Relaxed structures: TaRhCoCd

Superlattices of TaRhCoCd and TaAuCoCd were built with (001) interfaces. Each has n planes of Rh and then n of Au, and n was varied. Each stands free: its atoms and lattice relaxed, so the two kinds of layer share one in-plane lattice. The two pure crystals are given unstrained, in the same structure.

TaRhCoCd (I-4m2), relaxed in PBEsol (VASP):
{"group": "I-4m2", "cell": {"a": 4.13, "c": 6.882}, "sites": [["Cd", "2b", 0, 0, 0.5], ["Co", "2d", 0, 0.5, 0.75], ["Rh", "2c", 0, 0.5, 0.25], ["Ta", "2a", 0, 0, 0]]}

TaRhCoCd (I-4m2), relaxed in WC (Quantum ESPRESSO):
{"group": "I-4m2", "cell": {"a": 4.132, "c": 6.894}, "sites": [["Cd", "2b", 0, 0, 0.5], ["Co", "2d", 0, 0.5, 0.75], ["Rh", "2c", 0, 0.5, 0.25], ["Ta", "2a", 0, 0, 0]]}

Ta2RhAuCo2Cd2 (P-4m2), 1 + 1 superlattice, spin-polarized, relaxed in WC (Quantum ESPRESSO):
{"group": "P-4m2", "cell": {"a": 4.103, "c": 7.246}, "sites": [["Au", "1c", 0.5, 0.5, 0.5], ["Cd", "2g", 0, 0.5, 0.7525], ["Co", "1b", 0.5, 0.5, 0], ["Co", "1d", 0, 0, 0.5], ["Rh", "1a", 0, 0, 0], ["Ta", "2g", 0, 0.5, 0.2333]]}

Ta2RhAuCo2Cd2 (P-4m2), 2 + 2 superlattice, spin-polarized, relaxed in PBEsol (VASP):
{"group": "P-4m2", "cell": {"a": 4.116, "c": 14.365}, "sites": [["Au", "2g", 0, 0.5, 0.6287], ["Cd", "1a", 0, 0, 0], ["Cd", "1d", 0, 0, 0.5], ["Cd", "2f", 0.5, 0.5, 0.2457], ["Co", "2g", 0, 0.5, 0.3726], ["Co", "2g", 0, 0.5, 0.877], ["Rh", "2g", 0, 0.5, 0.1224], ["Ta", "1b", 0.5, 0.5, 0], ["Ta", "1c", 0.5, 0.5, 0.5], ["Ta", "2e", 0, 0, 0.2373]]}
